Relaxed structures: Zr3C2N

The outermost plane of C on both faces of a (10-10) film of Zr3C2N was replaced by B, O or Si. The film has 18 atoms in its cell. They relaxed, at the in-plane lattice that an earlier step gave it.

A (10-10) film of Zr3C2N, about 8 Å thick ({211} on the underlying cubic axes), relaxed in PBEsol:
18
Lattice="3.2777 0 0 0 8.0255 0 0 0 20.5698" pbc="T T F"
Zr 0 2.753 6.721
C 0 6.747 6.715
Zr 1.639 7.946 7.401
N 1.639 3.87 7.483
Zr 0 5.394 8.314
C 0 1.426 8.367
C 1.639 6.69 9.304
Zr 1.639 2.661 9.426
Zr 0 0 10.285
N 0 4.013 10.285
Zr 1.639 5.365 11.143
C 1.639 1.336 11.266
C 0 6.6 12.203
Zr 0 2.632 12.256
N 1.639 4.155 13.087
Zr 1.639 0.08 13.169
Zr 0 5.273 13.849
C 0 1.279 13.855

A (10-10) film of Zr3C2N, about 8 Å thick ({211} on the underlying cubic axes), with B for the outermost C, relaxed in PBEsol:
18
Lattice="3.2777 0 0 0 8.0255 0 0 0 20.1401" pbc="T T F"
B 0 6.875 6.137
Zr 0 2.699 6.488
N 1.639 3.879 7.25
Zr 1.639 0.013 7.28
C 0 1.395 8.176
Zr 0 5.323 8.152
C 1.639 6.666 9.052
Zr 1.639 2.659 9.199
Zr 0 0 10.07
N 0 4.013 10.07
Zr 1.639 5.367 10.941
C 1.639 1.36 11.088
Zr 0 2.702 11.988
C 0 6.631 11.964
N 1.639 4.146 12.89
Zr 1.639 8.012 12.86
Zr 0 5.327 13.652
B 0 1.151 14.003

A (10-10) film of Zr3C2N, about 8 Å thick ({211} on the underlying cubic axes), with O for the outermost C, relaxed in PBEsol:
18
Lattice="3.2777 0 0 0 8.0255 0 0 0 20.1401" pbc="T T F"
Zr 0 2.735 6.501
O 0 6.779 6.587
Zr 1.639 7.906 7.245
N 1.639 3.924 7.272
C 0 1.364 8.13
Zr 0 5.329 8.174
C 1.639 6.684 9.071
Zr 1.639 2.649 9.188
Zr 0 0 10.07
N 0 4.013 10.07
Zr 1.639 5.376 10.952
C 1.639 1.341 11.069
Zr 0 2.696 11.966
C 0 6.661 12.01
Zr 1.639 0.119 12.895
N 1.639 4.102 12.868
O 0 1.247 13.553
Zr 0 5.291 13.639

A (10-10) film of Zr3C2N, about 8 Å thick ({211} on the underlying cubic axes), with Si for the outermost C, relaxed in PBEsol:
18
Lattice="3.2777 0 0 0 8.0255 0 0 0 20.1401" pbc="T T F"
Si 0 6.42 5.702
Zr 0 2.841 6.469
Zr 1.639 0.013 7.273
N 1.639 3.906 7.312
C 0 1.378 8.109
Zr 0 5.313 8.236
C 1.639 6.693 9.052
Zr 1.639 2.648 9.17
Zr 0 0 10.07
N 0 4.013 10.07
Zr 1.639 5.377 10.97
C 1.639 1.333 11.088
Zr 0 2.712 11.904
C 0 6.648 12.031
N 1.639 4.119 12.828
Zr 1.639 8.012 12.867
Zr 0 5.184 13.672
Si 0 1.605 14.438
